Computed properties of Be2HfCo (Fm-3m)

This crystal was derived from Be2MnCo (Fm-3m) by replacing Mn by Hf.

PBEsol: plane-wave DFT (VASP), gave the structure
MACE-MPA-0: machine-learned potential, relaxed for itself

Computing times, on virtual CPUs of a shared server
Method | k-points | One run
PBEsol (VASP) | 13×13×13 | 38 s on 1 CPU
r2SCAN+rVV10 (VASP) | 13×13×13 | 7.4 min on 1 CPU
MACE-MPA-0 | n/a | under 1 s on 1 CPU
One run is the wall time to compute the 4-atom cell from scratch, at fixed geometry with those k-points, plus any analysis of its bands, orbitals and charges, which differs between methods.

A machine-learned potential finds that this structure, once disturbed, distorts and gains at least 151 meV per atom. The density of states is a broadened average over interpolated bands, and can be 20% or more from the value at the Fermi level itself. The properties listed below are for a state with no moment on Co. The Fermi velocity is from interpolated bands, which at times puts it 10 to 20% too low.

data_Be2HfCo
_symmetry_space_group_name_H-M 'Fm-3m'
_symmetry_Int_Tables_number 225
_cell_length_a 5.661
_cell_length_b 5.661
_cell_length_c 5.661
_cell_angle_alpha 90
_cell_angle_beta 90
_cell_angle_gamma 90
loop_
_atom_site_label
_atom_site_fract_x
_atom_site_fract_y
_atom_site_fract_z
Be1 0.25 0.25 0.25
Hf1 0 0 0
Co1 0 0 0.5

Property | PBEsol | MACE-MPA-0
Formation energy (eV/atom) | −0.169 | −0.116
Volume per atom (Å³) | 11.34 | 12.01
Bulk modulus (GPa) | 163 | n/a
Density of states at E_F (states/eV per atom) | 0.45 | n/a
Shear modulus (GPa) | 37 | n/a
Highest phonon at Γ (cm⁻¹) | 541 | 510
Mean Fermi velocity (10⁵ m/s) | 4.3 | n/a

It has no band gap in PBEsol, and the states at the Fermi level are mainly Co d.

At 0 K, PBEsol finds no imaginary vibration at the zone centre, though MACE-MPA-0 finds it unstable against strain.